Relaxed structures: YSc2InN

In YSc2InN, every Y atom was replaced by La or Lu. Each began in the structure of YSc2InN, and the atoms and the lattice relaxed within its symmetry.

YSc2InN (P4/mmm), relaxed in BEEF-vdW (VASP):
{"group": "P4/mmm", "cell": {"a": 4.525, "c": 4.769}, "sites": [["In", "1c", 0.5, 0.5, 0], ["N", "1b", 0, 0, 0.5], ["Sc", "2e", 0, 0.5, 0.5], ["Y", "1a", 0, 0, 0]]}

YSc2InN (P4/mmm), relaxed in WC (GPAW):
{"group": "P4/mmm", "cell": {"a": 4.462, "c": 4.702}, "sites": [["In", "1c", 0.5, 0.5, 0], ["N", "1b", 0, 0, 0.5], ["Sc", "2e", 0, 0.5, 0.5], ["Y", "1a", 0, 0, 0]]}

YSc2InN (P4/mmm), relaxed in r2SCAN+D3(BJ)-ATM (our DFT code):
{"group": "P4/mmm", "cell": {"a": 4.487, "c": 4.733}, "sites": [["In", "1c", 0.5, 0.5, 0], ["N", "1b", 0, 0, 0.5], ["Sc", "2e", 0, 0.5, 0.5], ["Y", "1a", 0, 0, 0]]}

YSc2InN (P4/mmm), relaxed in AM05 (SIESTA):
{"group": "P4/mmm", "cell": {"a": 4.475, "c": 4.725}, "sites": [["In", "1c", 0.5, 0.5, 0], ["N", "1b", 0, 0, 0.5], ["Sc", "2e", 0, 0.5, 0.5], ["Y", "1a", 0, 0, 0]]}

LaSc2InN (P4/mmm), relaxed in PBEsol (our DFT code):
{"group": "P4/mmm", "cell": {"a": 4.547, "c": 4.957}, "sites": [["In", "1c", 0.5, 0.5, 0], ["La", "1a", 0, 0, 0], ["N", "1b", 0, 0, 0.5], ["Sc", "2e", 0, 0.5, 0.5]]}

LaSc2InN (P4/mmm), relaxed in BEEF-vdW (VASP):
{"group": "P4/mmm", "cell": {"a": 4.621, "c": 5.03}, "sites": [["In", "1c", 0.5, 0.5, 0], ["La", "1a", 0, 0, 0], ["N", "1b", 0, 0, 0.5], ["Sc", "2e", 0, 0.5, 0.5]]}

LaSc2InN (P4/mmm), relaxed in r2SCAN+D3(BJ)-ATM (our DFT code):
{"group": "P4/mmm", "cell": {"a": 4.579, "c": 4.994}, "sites": [["In", "1c", 0.5, 0.5, 0], ["La", "1a", 0, 0, 0], ["N", "1b", 0, 0, 0.5], ["Sc", "2e", 0, 0.5, 0.5]]}

LaSc2InN (P4/mmm), relaxed in AM05 (SIESTA):
{"group": "P4/mmm", "cell": {"a": 4.559, "c": 4.99}, "sites": [["In", "1c", 0.5, 0.5, 0], ["La", "1a", 0, 0, 0], ["N", "1b", 0, 0, 0.5], ["Sc", "2e", 0, 0.5, 0.5]]}

LuSc2InN (P4/mmm), relaxed in PBEsol (our DFT code):
{"group": "P4/mmm", "cell": {"a": 4.438, "c": 4.586}, "sites": [["In", "1c", 0.5, 0.5, 0], ["Lu", "1a", 0, 0, 0], ["N", "1b", 0, 0, 0.5], ["Sc", "2e", 0, 0.5, 0.5]]}

LuSc2InN (P4/mmm), relaxed in BEEF-vdW (VASP):
{"group": "P4/mmm", "cell": {"a": 4.506, "c": 4.661}, "sites": [["In", "1c", 0.5, 0.5, 0], ["Lu", "1a", 0, 0, 0], ["N", "1b", 0, 0, 0.5], ["Sc", "2e", 0, 0.5, 0.5]]}

LuSc2InN (P4/mmm), relaxed in WC (GPAW):
{"group": "P4/mmm", "cell": {"a": 4.44, "c": 4.592}, "sites": [["In", "1c", 0.5, 0.5, 0], ["Lu", "1a", 0, 0, 0], ["N", "1b", 0, 0, 0.5], ["Sc", "2e", 0, 0.5, 0.5]]}

LuSc2InN (P4/mmm), relaxed in r2SCAN+D3(BJ)-ATM (our DFT code):
{"group": "P4/mmm", "cell": {"a": 4.462, "c": 4.608}, "sites": [["In", "1c", 0.5, 0.5, 0], ["Lu", "1a", 0, 0, 0], ["N", "1b", 0, 0, 0.5], ["Sc", "2e", 0, 0.5, 0.5]]}

LuSc2InN (P4/mmm), relaxed in AM05 (SIESTA):
{"group": "P4/mmm", "cell": {"a": 4.451, "c": 4.603}, "sites": [["In", "1c", 0.5, 0.5, 0], ["Lu", "1a", 0, 0, 0], ["N", "1b", 0, 0, 0.5], ["Sc", "2e", 0, 0.5, 0.5]]}
